NaRuS3 (R-3)

This crystal was derived from LiRuO3 (R-3) by replacing O by S, then replacing Li by Na.

Structure relaxed by r2SCAN in the program VASP. Relaxed separately: PBEsol (GPAW) and the machine-learned potential MACE-MPA-0.

Computing times, on virtual CPUs of a shared Intel Xeon server
Method | k-points | One run
r2SCAN (VASP) | 6×6×6 | not given
PBEsol (GPAW) | 6×6×6 | 3.9 min on 2 CPUs
HSE06 (VASP) | 4×4×4 | not given
MACE-MPA-0 | n/a | under 1 s on 1 CPU
PBEsol+DMFT (w2dynamics) | 6×6×6 | not given
One run is the wall time to compute the 10-atom cell from scratch, at fixed geometry with those k-points, plus any analysis of its bands, orbitals and charges, which differs between methods. DMFT's k-points and times are for primitive cells, which can have fewer atoms, and one run covers its bands and all the iterations of its loop.

The cell's proportions changed by 24% as it relaxed. The formation energy's elemental references include the S8 molecule. Optical values are for the mean permittivity over polarisations, from direct transitions, broadened by 0.1 eV or more, and lack excitons, local fields and phonons. They have a k-mesh of their own (10×10×10), which can leave them a few per cent off. In tests on known crystals, the index and extinction at 193 nm were typically 0.1 off, and at times 0.6. The density of states is a broadened average over interpolated bands, and can be 20% or more from the value at the Fermi level itself.

The crystal is trigonal, R-3 (No. 148, hexagonal axes), with a = 6.262 Å, c = 18.437 Å. Its sites are Na 6c (0, 0, 0.1208); S 18f (0.5434, 0.0054, 0.0777); Ru 6c (0, 0, 0.3357).

Formation energy (eV/atom): r2SCAN gives −0.572, PBEsol gives −0.506, MACE-MPA-0 gives −0.407
Volume per atom (Å³): r2SCAN gives 20.87, PBEsol gives 20.27, MACE-MPA-0 gives 22.44
Reflectance at 589 nm (%): r2SCAN gives 30.7, PBEsol gives 35.7
Refractive index at 589 nm: r2SCAN gives 2.70, PBEsol gives 2.76
Extinction coefficient at 193 nm: r2SCAN gives 1.27, PBEsol gives 1.36
Bulk modulus (GPa): MACE-MPA-0 gives 26
Density of states at E_F (states/eV per atom): r2SCAN gives 0.35, PBEsol gives 0.32

It has no band gap in r2SCAN, and the states at the Fermi level are mainly Ru d and S p. Dynamical mean-field theory (PBEsol+DMFT in w2dynamics; U = 4.7 eV and J = 0.62 eV on Ru d; a static U of 3 eV on S p) describes the paramagnet at 600 K. Such results depend on U and J, and some true Mott insulators stay metals. The paramagnet is a Fermi liquid. It has a mass enhancement of 1.1 and no large unscreened d moment.

At 0 K, MACE-MPA-0 finds no imaginary vibration in a supercell of 80 atoms.